Relaxed structures: Si2CGe

Films of Si2CGe with (11-20) faces were cut to different thicknesses. Each has the bulk's composition, and bare surfaces. Indices refer to the conventional cell of the ordered crystal (R3m). The in-plane lattice was held at the bulk's, and all atoms relaxed.

Si2CGe (R3m), relaxed in PBEsol:
{"group": "R3m", "cell": {"a": 3.406, "c": 35.572}, "sites": [["C", "3a", 0, 0, 0.0069], ["C", "3a", 0, 0, 0.7421], ["Ge", "3a", 0, 0, 0.2549], ["Ge", "3a", 0, 0, 0.4906], ["Si", "3a", 0, 0, 0.1894], ["Si", "3a", 0, 0, 0.4235], ["Si", "3a", 0, 0, 0.6888], ["Si", "3a", 0, 0, 0.9538]]}

The (11-20) surface of Si2CGe (R3m), 3.4 Å film, relaxed in PBEsol:
16
Lattice="12.0197 -0.0004 0 -0.9648 5.8194 0 0 0 14.7028" pbc="T T F"
Ge 5.659 0.628 5.904
Ge 8.463 3.203 5.901
Si 3.661 0.07 7.117
Si 6.453 2.544 7.075
Si 0.261 3.93 7.245
C 2.026 4.247 7.165
Si 9.348 4.872 7.347
C 11.112 5.237 7.251
Si 9.83 1.962 7.356
Si 0.744 1.021 7.458
C 2.508 1.337 7.538
C 11.594 2.327 7.452
Si 3.179 2.98 7.586
Si 5.97 5.454 7.627
Ge 8.945 0.293 8.802
Ge 5.177 3.538 8.799

The (11-20) surface of Si2CGe (R3m), 6.8 Å film, relaxed in PBEsol:
32
Lattice="12.0197 -0.0004 0 -0.9648 5.8194 0 0 0 18.1083" pbc="T T F"
Ge 5.521 0.2 5.626
Ge 8.576 4.743 5.644
Si 6.157 4.401 6.453
Si 9.821 2.913 6.64
C 2.41 1.302 6.919
C -0.393 2.756 6.926
Si 2.54 5.66 7.019
Si 0.624 1.248 7.089
Si 6.613 0.603 7.927
Ge 5.402 2.743 8.04
Si 9.374 5.16 8.035
Ge 8.917 1.271 8.083
Si 2.964 2.524 8.183
Si 0.158 3.965 8.219
C 2.058 4.299 8.229
C -0.815 5.675 8.232
Si 0.641 1.055 9.889
C 2.541 1.39 9.88
C -0.332 2.765 9.877
Si 2.481 5.434 9.925
Ge 8.434 4.18 10.026
Si 9.857 2.25 10.073
Ge 4.919 5.653 10.068
Si 6.131 3.513 10.181
Si 0.141 4.157 11.019
Si 3.022 2.75 11.089
C 1.927 4.212 11.189
C -0.876 5.666 11.182
Si 10.304 0.003 11.468
Si 6.64 1.492 11.655
Ge 9.058 1.833 12.464
Ge 5.039 3.109 12.483

The (11-20) surface of Si2CGe (R3m), 8.5 Å film, relaxed in PBEsol:
40
Lattice="12.0197 -0.0004 0 -0.9648 5.8194 0 0 0 19.8111" pbc="T T F"
Ge 5.425 0.268 5.601
Ge 8.603 4.908 5.631
Si 6.144 4.515 6.384
Si 9.881 3.021 6.537
C 2.392 1.267 6.938
C -0.371 2.791 6.93
Si 0.618 1.259 7.121
Si 2.525 5.638 7.08
Ge 5.364 2.76 7.837
Si 6.644 0.681 7.864
Ge 8.966 1.342 7.935
Si 9.395 5.222 8.026
Si 2.933 2.458 8.259
Si 0.146 3.93 8.314
C 2.038 4.256 8.331
C -0.806 5.689 8.345
Si 0.628 1.037 9.906
C 2.557 1.424 9.906
Si 9.866 2.398 9.906
C -0.284 2.848 9.906
Si 6.1 3.614 9.906
Ge 8.387 4.231 9.906
Si 2.45 5.379 9.906
Ge 4.838 5.622 9.906
Si 0.146 3.93 11.497
C 2.038 4.256 11.48
C -0.806 5.689 11.466
Si 2.933 2.458 11.552
Si 9.395 5.222 11.785
Si 6.644 0.681 11.948
Ge 8.966 1.342 11.876
Ge 5.364 2.76 11.974
Si 0.618 1.259 12.69
Si 2.525 5.638 12.731
C 2.392 1.267 12.873
C -0.371 2.791 12.882
Si 9.881 3.021 13.275
Si 6.144 4.515 13.427
Ge 5.425 0.268 14.21
Ge 8.603 4.908 14.18
